Relaxed structures: Yb2SnGe2

In Yb2SnGe2, one Ge atom in 12 was replaced by Al, Si or Zn. All runs used one cell of 30 atoms, in which the atoms and the lattice relaxed.

Al substituting for Ge in Yb2SnGe2 (P4/mbm), 1 in 12, relaxed in r2SCAN:
{"group": "Amm2", "cell": {"a": 12.904, "b": 10.356, "c": 10.4}, "sites": [["Al", "2a", 0, 0, 0.8792], ["Ge", "2a", 0, 0, 0.1185], ["Ge", "4c", 0.3326, 0, 0.8803], ["Ge", "4c", 0.3338, 0, 0.1203], ["Ge", "4d", 0, 0.1204, 0.5022], ["Ge", "8f", 0.3346, 0.1202, 0.4979], ["Sn", "4d", 0, 0.2408, 0.7535], ["Sn", "8f", 0.3339, 0.2498, 0.2496], ["Yb", "2b", 0.5, 0, 0.3214], ["Yb", "2b", 0.5, 0, 0.6772], ["Yb", "4c", 0.1646, 0, 0.3226], ["Yb", "4c", 0.1708, 0, 0.6733], ["Yb", "4e", 0.5, 0.1768, 0.9997], ["Yb", "8f", 0.1686, 0.1785, 0.0026]]}

Al substituting for Ge in Yb2SnGe2 (P4/mbm), 1 in 12, relaxed in PBEsol:
{"group": "Amm2", "cell": {"a": 12.766, "b": 10.226, "c": 10.275}, "sites": [["Al", "2a", 0, 0, 0.8777], ["Ge", "2a", 0, 0, 0.1209], ["Ge", "4c", 0.3325, 0, 0.8785], ["Ge", "4c", 0.3339, 0, 0.1221], ["Ge", "4d", 0, 0.1223, 0.5014], ["Ge", "8f", 0.3347, 0.1221, 0.4983], ["Sn", "4d", 0, 0.2435, 0.7527], ["Sn", "8f", 0.334, 0.2499, 0.7495], ["Yb", "2b", 0.5, 0, 0.3229], ["Yb", "2b", 0.5, 0, 0.6763], ["Yb", "4c", 0.1654, 0, 0.3241], ["Yb", "4c", 0.1703, 0, 0.6721], ["Yb", "4e", 0.5, 0.1755, 0.9996], ["Yb", "8f", 0.1686, 0.1773, 0.0024]]}

Si substituting for Ge in Yb2SnGe2 (P4/mbm), 1 in 12, relaxed in r2SCAN:
{"group": "Amm2", "cell": {"a": 12.842, "b": 10.372, "c": 10.375}, "sites": [["Ge", "2a", 0, 0, 0.1159], ["Ge", "4c", 0.3331, 0, 0.1202], ["Ge", "4c", 0.3333, 0, 0.88], ["Ge", "4d", 0, 0.12, 0.5008], ["Ge", "8f", 0.3328, 0.1201, 0.4998], ["Si", "2a", 0, 0, 0.8818], ["Sn", "4d", 0, 0.2453, 0.7519], ["Sn", "8f", 0.3331, 0.25, 0.2498], ["Yb", "2b", 0.5, 0, 0.3228], ["Yb", "2b", 0.5, 0, 0.677], ["Yb", "4c", 0.1654, 0, 0.3219], ["Yb", "4c", 0.1662, 0, 0.6782], ["Yb", "4e", 0.5, 0.1774, 0.0001], ["Yb", "8f", 0.166, 0.1768, 0.9994]]}

Si substituting for Ge in Yb2SnGe2 (P4/mbm), 1 in 12, relaxed in PBEsol:
{"group": "Amm2", "cell": {"a": 12.696, "b": 10.244, "c": 10.25}, "sites": [["Ge", "2a", 0, 0, 0.118], ["Ge", "4c", 0.3331, 0, 0.1218], ["Ge", "4c", 0.3333, 0, 0.8782], ["Ge", "4d", 0, 0.1217, 0.5005], ["Ge", "8f", 0.3327, 0.1219, 0.4999], ["Si", "2a", 0, 0, 0.8803], ["Sn", "4d", 0, 0.246, 0.7517], ["Sn", "8f", 0.3331, 0.25, 0.2499], ["Yb", "2b", 0.5, 0, 0.324], ["Yb", "2b", 0.5, 0, 0.6759], ["Yb", "4c", 0.1656, 0, 0.3231], ["Yb", "4c", 0.1658, 0, 0.6774], ["Yb", "4e", 0.5, 0.1763, 0.0001], ["Yb", "8f", 0.1659, 0.1755, 0.9993]]}

Zn substituting for Ge in Yb2SnGe2 (P4/mbm), 1 in 12, relaxed in r2SCAN (doubtful: two programs disagree under PBEsol):
{"group": "Amm2", "cell": {"a": 12.885, "b": 10.318, "c": 10.401}, "sites": [["Ge", "2a", 0, 0, 0.1201], ["Ge", "4c", 0.3315, 0, 0.8803], ["Ge", "4c", 0.334, 0, 0.1206], ["Ge", "4d", 0, 0.1205, 0.4999], ["Ge", "8f", 0.3341, 0.1206, 0.4984], ["Sn", "4d", 0, 0.238, 0.753], ["Sn", "8f", 0.3338, 0.2497, 0.2496], ["Yb", "2b", 0.5, 0, 0.3221], ["Yb", "2b", 0.5, 0, 0.6774], ["Yb", "4c", 0.1646, 0, 0.3224], ["Yb", "4c", 0.169, 0, 0.6738], ["Yb", "4e", 0.5, 0.1765, 0.9991], ["Yb", "8f", 0.1678, 0.1777, 0.0027], ["Zn", "2a", 0, 0, 0.88]]}

Zn substituting for Ge in Yb2SnGe2 (P4/mbm), 1 in 12, relaxed in PBEsol (doubtful: two programs disagree under PBEsol):
{"group": "Amm2", "cell": {"a": 12.739, "b": 10.2, "c": 10.275}, "sites": [["Ge", "2a", 0, 0, 0.1214], ["Ge", "4c", 0.3314, 0, 0.8786], ["Ge", "4c", 0.3339, 0, 0.1222], ["Ge", "4d", 0, 0.1222, 0.4992], ["Ge", "8f", 0.334, 0.1223, 0.4988], ["Sn", "4d", 0, 0.24, 0.7527], ["Sn", "8f", 0.3339, 0.25, 0.7496], ["Yb", "2b", 0.5, 0, 0.3235], ["Yb", "2b", 0.5, 0, 0.6764], ["Yb", "4c", 0.1651, 0, 0.3236], ["Yb", "4c", 0.1685, 0, 0.6729], ["Yb", "4e", 0.5, 0.1753, 0.999], ["Yb", "8f", 0.1676, 0.1766, 0.0025], ["Zn", "2a", 0, 0, 0.8789]]}
